Relaxed structures: Zn4SSe2Te

One point defect at a time was put into Zn4SSe2Te: Zn-on-S antisite; Se-on-S antisite; Se vacancy (site 1 of 2). The perfect cell has 32 atoms. Its lattice was held, and the atoms relaxed.

Zn4SSe2Te (I-4), relaxed in r2SCAN (VASP):
{"group": "I-4", "cell": {"a": 5.713, "c": 11.394}, "sites": [["S", "2a", 0, 0, 0], ["Se", "2b", 0, 0, 0.5], ["Se", "2c", 0, 0.5, 0.25], ["Te", "2d", 0, 0.5, 0.75], ["Zn", "8g", 0.23, 0.2528, 0.1173]]}

A neutral Zn-on-S antisite in Zn4SSe2Te (I-4), 32-atom cell, spin-polarized, relaxed in r2SCAN (VASP):
{"group": "I-4", "cell": {"a": 8.079, "c": 22.788}, "sites": [["S", "2b", 0, 0, 0.5], ["S", "2c", 0, 0.5, 0.25], ["S", "2d", 0, 0.5, 0.75], ["Se", "4e", 0, 0, 0.2489], ["Se", "4f", 0, 0.5, 0.5039], ["Se", "8g", 0.2459, 0.7519, 0.3739], ["Te", "8g", 0.2455, 0.7506, 0.1245], ["Zn", "2a", 0, 0, 0], ["Zn", "8g", 0.0082, 0.7425, 0.3074], ["Zn", "8g", 0.0102, 0.2372, 0.5601], ["Zn", "8g", 0.0119, 0.7411, 0.809], ["Zn", "8g", 0.0177, 0.2591, 0.0576]]}

A neutral Zn-on-S antisite in Zn4SSe2Te (I-4), 32-atom cell, spin-polarized, relaxed in PBEsol (VASP):
{"group": "I-4", "cell": {"a": 8.034, "c": 22.66}, "sites": [["S", "2b", 0, 0, 0.5], ["S", "2c", 0, 0.5, 0.25], ["S", "2d", 0, 0.5, 0.75], ["Se", "4e", 0, 0, 0.2488], ["Se", "4f", 0, 0.5, 0.5042], ["Se", "8g", 0.2458, 0.7522, 0.3739], ["Te", "8g", 0.2448, 0.7507, 0.1243], ["Zn", "2a", 0, 0, 0], ["Zn", "8g", 0.0078, 0.7423, 0.3073], ["Zn", "8g", 0.0098, 0.2366, 0.5601], ["Zn", "8g", 0.0117, 0.7407, 0.809], ["Zn", "8g", 0.0186, 0.259, 0.0576]]}

A neutral Se-on-S antisite in Zn4SSe2Te (I-4), 32-atom cell, relaxed in r2SCAN (VASP):
{"group": "I-4", "cell": {"a": 8.079, "c": 22.788}, "sites": [["S", "2b", 0, 0, 0.5], ["S", "2c", 0, 0.5, 0.25], ["S", "2d", 0, 0.5, 0.75], ["Se", "2a", 0, 0, 0], ["Se", "4e", 0, 0, 0.2487], ["Se", "4f", 0, 0.5, 0.5003], ["Se", "8g", 0.2472, 0.2482, 0.626], ["Te", "8g", 0.2486, 0.2491, 0.3743], ["Zn", "8g", 0.0107, 0.2406, 0.5587], ["Zn", "8g", 0.011, 0.7432, 0.3075], ["Zn", "8g", 0.0112, 0.7406, 0.8089], ["Zn", "8g", 0.0132, 0.2498, 0.061]]}

A neutral Se-on-S antisite in Zn4SSe2Te (I-4), 32-atom cell, relaxed in PBEsol (VASP):
{"group": "I-4", "cell": {"a": 8.034, "c": 22.66}, "sites": [["S", "2b", 0, 0, 0.5], ["S", "2c", 0, 0.5, 0.25], ["S", "2d", 0, 0.5, 0.75], ["Se", "2a", 0, 0, 0], ["Se", "4e", 0, 0, 0.2485], ["Se", "4f", 0, 0.5, 0.5003], ["Se", "8g", 0.2473, 0.2479, 0.626], ["Te", "8g", 0.2486, 0.7513, 0.6257], ["Zn", "8g", 0.0107, 0.7431, 0.3073], ["Zn", "8g", 0.0111, 0.2405, 0.5585], ["Zn", "8g", 0.0115, 0.7402, 0.8089], ["Zn", "8g", 0.0127, 0.2497, 0.0611]]}

A neutral Se vacancy (site 1 of 2) in Zn4SSe2Te (I-4), 32-atom cell, relaxed in r2SCAN (VASP):
{"group": "I-4", "cell": {"a": 8.079, "c": 22.788}, "sites": [["S", "8g", 0.2434, 0.2436, 0.3778], ["Se", "2a", 0, 0, 0], ["Se", "2c", 0, 0.5, 0.25], ["Se", "2d", 0, 0.5, 0.75], ["Se", "8g", 0.2446, 0.755, 0.3774], ["Te", "4e", 0, 0, 0.2456], ["Te", "4f", 0, 0.5, 0.502], ["Zn", "8g", 0.006, 0.793, 0.5582], ["Zn", "8g", 0.0086, 0.2584, 0.3156], ["Zn", "8g", 0.009, 0.7578, 0.0661], ["Zn", "8g", 0.0101, 0.2673, 0.82]]}

A neutral Se vacancy (site 1 of 2) in Zn4SSe2Te (I-4), 32-atom cell, relaxed in PBEsol (VASP):
{"group": "I-4", "cell": {"a": 8.034, "c": 22.66}, "sites": [["S", "8g", 0.2426, 0.2427, 0.3782], ["Se", "2a", 0, 0, 0], ["Se", "2c", 0, 0.5, 0.25], ["Se", "2d", 0, 0.5, 0.75], ["Se", "8g", 0.2442, 0.7556, 0.3777], ["Te", "4e", 0, 0, 0.245], ["Te", "4f", 0, 0.5, 0.5025], ["Zn", "8g", 0.0062, 0.7961, 0.5574], ["Zn", "8g", 0.0088, 0.258, 0.3155], ["Zn", "8g", 0.0093, 0.7572, 0.066], ["Zn", "8g", 0.0107, 0.2679, 0.8205]]}
